Crystal record: RePd2PtO6 (Cmmm)

RePd2PtO6 was modelled from MnPt3O6 (Cmmm) by replacing 66.7% of the Pt by Pd in an ordered pattern, then replacing Mn by Re.

How was it computed?
The geometry is from r2SCAN (our DFT code, 500 eV cutoff) under symmetry constraints. Values from the hybrid HSE06 (our DFT code) and the machine-learned potential PET-OMat-S follow a separate relaxation.

Computing times, on virtual CPUs of a shared AMD EPYC server
Method | k-points | One run
r2SCAN (our DFT code) | 6×6×11 | 80 s on 1 CPU
r2SCAN+rVV10 (VASP) | 6×6×11 | not given
OFR2 (VASP) | 6×6×11 | not given
HSE06 (our DFT code) | 6×6×10 | 70 s on 8 CPUs
PET-OMat-S | n/a | under 1 s on 1 CPU
PBEsol+DMFT (w2dynamics) | 10×6×6 | not given
One run is the wall time to compute the 10-atom cell from scratch, at fixed geometry with those k-points, plus any analysis of its bands, orbitals and charges, which differs between methods. DMFT's k-points and times are for primitive cells, which can have fewer atoms, and one run covers its bands and all the iterations of its loop.

A machine-learned potential finds that this structure, once disturbed, distorts and gains at least 133 meV per atom. HSE06 tends to make a metal's bands too wide and its moments too large, so a GGA is often nearer to measurement. The density of states is a broadened average over interpolated bands, and can be 20% or more from the value at the Fermi level itself.

What does the calculation predict?
Property | r2SCAN | HSE06 | PET-OMat-S
Formation energy (eV/atom) | −0.653 | −0.455 | n/a
Volume per atom (Å³) | 11.35 | 11.24 | 11.63
Bulk modulus (GPa) | n/a | 210 | n/a
Density of states at E_F (states/eV per atom) | 0.58 | 0.23 | n/a
Shear modulus (GPa) | n/a | 58 | n/a
Debye temperature from elasticity (K) | n/a | 358 | n/a
Highest phonon at Γ (cm⁻¹) | 622 | 648 | 585

It has no band gap in r2SCAN, and the states at the Fermi level are mainly Pd d, Re d and O p. It has none in HSE06 either. Local-orbital vdW-DF2 in the program SIESTA disagrees on the volume per atom, giving 12.62 Å³. Dynamical mean-field theory (PBEsol+DMFT in w2dynamics; U = 5.2 eV and J = 0.7 eV on Pd d; a static U of 8 eV on O p) describes the paramagnet at 600 K. Such results depend on U and J, and some true Mott insulators stay metals. The paramagnet is a metal whose quasiparticles are damped, so its mass enhancement is rough. It has a mass enhancement of 2.5 and unscreened d moments of up to 0.8 μB.

What is known of its stability?
At 0 K, r2SCAN finds no imaginary vibration at the zone centre, though PBEsol in our DFT code finds almost no stiffness against one strain.

Where are the atoms?
Orthorhombic, Cmmm (No. 65), with a = 6.855 Å, b = 10.335 Å, c = 3.204 Å
O 4j (0, 0.1136, 1/2), 8p (0.272, 0.1199, 0)
Re 2a (0, 0, 0)
Pt 2b (0, 1/2, 0)
Pd 4f (1/4, 1/4, 1/2)